Ta2CSeTe (P3m1)

The starting structure is a calculated one from the Open Quantum Materials Database.

How was it computed?
Structure relaxed by r2SCAN+D3(BJ) in the program VASP. Also run on that structure: RPA@r2SCAN (VASP). Relaxed separately: rev-vdW-DF2 (VASP).

Computing times, on virtual CPUs of a shared Intel Xeon server
Method | k-points | One run
r2SCAN+D3(BJ) (VASP) | 12×12×4 | not given
r2SCAN+D3(BJ) (GPAW) | 12×12×4 | 2.8 min on 4 CPUs
rev-vdW-DF2 (VASP) | 12×12×4 | not given
r2SCAN+rVV10 (VASP) | 12×12×4 | not given
HSE06+D3(BJ) (VASP) | 10×10×4 | not given
RPA@r2SCAN (VASP) | n/a | not given
One run is the wall time to compute the 5-atom cell from scratch, at fixed geometry with those k-points, plus any analysis of its bands, orbitals and charges, which differs between methods. HSE06+D3(BJ) (VASP) takes its exact exchange from every second k-point along each axis. The RPA's time for a cell covers about twenty starts of its program, on the primitive cell and several k-meshes, which count as one run.

The formation energy's elemental references include diamond-cubic C. The RPA's numerical error is about 5 meV per atom in a crystal with a clear gap and 15 in one without, or at times three times that, so it doesn't resolve smaller differences. The density of states is a broadened average over interpolated bands, and can be 20% or more from the value at the Fermi level itself.

Where are the atoms?
The crystal is trigonal, P3m1 (No. 156), with a = 3.364 Å, c = 9.333 Å. Its sites are C 1c (2/3, 1/3, 0.116); Se 1b (1/3, 2/3, 0.805); Te 1a (0, 0, 0.453); Ta 1a (0, 0, 0.992), 1b (1/3, 2/3, 0.233).

What is known of its stability?
At 0 K, rev-vdW-DF2 finds no imaginary vibration at the zone centre.

What does the calculation predict?
Formation energy (eV/atom): r2SCAN+D3(BJ) gives −0.748, rev-vdW-DF2 gives −0.679, RPA@r2SCAN gives −0.744
Volume per atom (Å³): r2SCAN+D3(BJ) gives 18.29, rev-vdW-DF2 gives 18.35
Bulk modulus (GPa): r2SCAN+D3(BJ) gives 70, rev-vdW-DF2 gives 66
Density of states at E_F (states/eV per atom): r2SCAN+D3(BJ) gives 0.19, rev-vdW-DF2 gives 0.19
Shear modulus (GPa): r2SCAN+D3(BJ) gives 52, rev-vdW-DF2 gives 51
Highest phonon at Γ (cm⁻¹): rev-vdW-DF2 gives 583

It has no band gap in r2SCAN+D3(BJ), and the states at the Fermi level are mainly Ta d. It has none in HSE06+D3(BJ) either. BEEF-vdW in the program VASP disagrees on the bulk modulus, giving 46 GPa.